Relaxed structures: WNbS3Te

A uniaxial stress strained WNbS3Te along [11-20]. Positive strain is tensile. Indices refer to the conventional cell of the ordered crystal (P-6m2). The atoms and the rest of the lattice relaxed, so that the only stress is the imposed one.

WNbS3Te (P-6m2), -0.8% uniaxial strain along [11-20], relaxed in PBE+D3(BJ) (VASP):
{"group": "Amm2", "cell": {"a": 25.397, "b": 3.221, "c": 5.639}, "sites": [["Nb", "2a", 0, 0, 0.3329], ["Nb", "2b", 0.5, 0, 0.3334], ["S", "4c", 0.2034, 0, 0.3342], ["S", "4c", 0.3251, 0, 0.3342], ["S", "4c", 0.4376, 0, 0.6659], ["Te", "4c", 0.0822, 0, 0.6655], ["W", "4c", 0.2642, 0, 0.667]]}

WNbS3Te (P-6m2), -1.6% uniaxial strain along [11-20], relaxed in PBE+D3(BJ) (VASP):
{"group": "Amm2", "cell": {"a": 25.42, "b": 3.195, "c": 5.655}, "sites": [["Nb", "2a", 0, 0, 0.333], ["Nb", "2b", 0.5, 0, 0.3336], ["S", "4c", 0.2034, 0, 0.3351], ["S", "4c", 0.3252, 0, 0.3351], ["S", "4c", 0.4375, 0, 0.6651], ["Te", "4c", 0.0823, 0, 0.6642], ["W", "4c", 0.2642, 0, 0.6672]]}

WNbS3Te (P-6m2), -2.4% uniaxial strain along [11-20], relaxed in PBE+D3(BJ) (VASP):
{"group": "Amm2", "cell": {"a": 25.44, "b": 3.169, "c": 5.672}, "sites": [["Nb", "2a", 0, 0, 0.3334], ["Nb", "2b", 0.5, 0, 0.3339], ["S", "4c", 0.2034, 0, 0.3359], ["S", "4c", 0.3253, 0, 0.3359], ["S", "4c", 0.4374, 0, 0.6644], ["Te", "4c", 0.0824, 0, 0.6628], ["W", "4c", 0.2643, 0, 0.6674]]}

WNbS3Te (P-6m2), -2.4% uniaxial strain along [11-20], other dimensions held, relaxed in PBE+D3(BJ) (VASP):
{"group": "Amm2", "cell": {"a": 25.37, "b": 3.169, "c": 5.624}, "sites": [["Nb", "2a", 0, 0, 0.3338], ["Nb", "2b", 0.5, 0, 0.3336], ["S", "4c", 0.2032, 0, 0.3351], ["S", "4c", 0.3258, 0, 0.3351], ["S", "4c", 0.4371, 0, 0.6649], ["Te", "4c", 0.083, 0, 0.6642], ["W", "4c", 0.2644, 0, 0.6671]]}
